Relaxed structures: SiP

In a sheet of SiP, a fraction x of the P atoms was replaced by As. Every composition used one cell of 12 atoms with 6 of these sites, and the atoms and the in-plane lattice relaxed.

A sheet of Si3AsP2, relaxed in PBE (GPAW):
12
Lattice="0.6084 -3.5378 0 9.9475 3.5318 0 0 0 17.7931" pbc="T T F"
As 2.354 0.405 6.401
P 9.394 1.615 7.187
P 5.846 -0.816 7.278
Si 1.653 -1.537 7.593
Si 4.246 0.73 7.848
Si 9.33 -0.217 8.586
Si 7.086 -0.603 9.207
Si 1.604 -1.545 9.943
Si 4.111 0.707 10.199
P 0.007 0.001 10.527
As 6.413 1.103 10.75
P 3.448 -1.228 11.239

A sheet of Si2AsP, relaxed in PBE (GPAW):
12
Lattice="0.6125 -3.5618 0 10.023 3.5571 0 0 0 17.8267" pbc="T T F"
P 2.351 0.404 6.586
As 5.917 -0.816 7.145
As 9.421 1.62 7.113
Si 1.705 -1.54 7.628
Si 4.225 0.727 7.839
Si 9.381 -0.22 8.656
Si 7.129 -0.608 9.248
Si 1.605 -1.557 9.978
Si 4.216 0.725 10.191
P 0.017 0.003 10.564
P 6.417 1.103 10.626
As 3.525 -1.227 11.386

A sheet of Si6As5P, relaxed in PBE (GPAW):
12
Lattice="0.6215 -3.6145 0 10.1638 3.6084 0 0 0 17.8938" pbc="T T F"
As 2.328 0.4 6.517
As 5.968 -0.834 7.143
P 9.619 1.654 7.259
Si 1.655 -1.576 7.699
Si 4.295 0.738 7.858
Si 9.519 -0.224 8.622
Si 7.26 -0.612 9.187
Si 1.64 -1.579 10.049
Si 4.277 0.735 10.209
As 10.734 -0.015 10.722
As 6.588 1.133 10.707
As 3.601 -1.241 11.391

A sheet of SiAs, relaxed in PBE (GPAW):
12
Lattice="0.6264 -3.643 0 10.2137 3.6317 0 0 0 17.9273" pbc="T T F"
As 2.389 0.411 6.532
As 6.02 -0.84 7.203
As 9.608 1.652 7.157
Si 1.698 -1.583 7.687
Si 4.341 0.747 7.891
Si 9.539 -0.235 8.665
Si 7.29 -0.622 9.262
Si 1.647 -1.592 10.036
Si 4.291 0.738 10.241
As 10.809 -0.017 10.724
As 6.594 1.134 10.77
As 3.599 -1.256 11.396
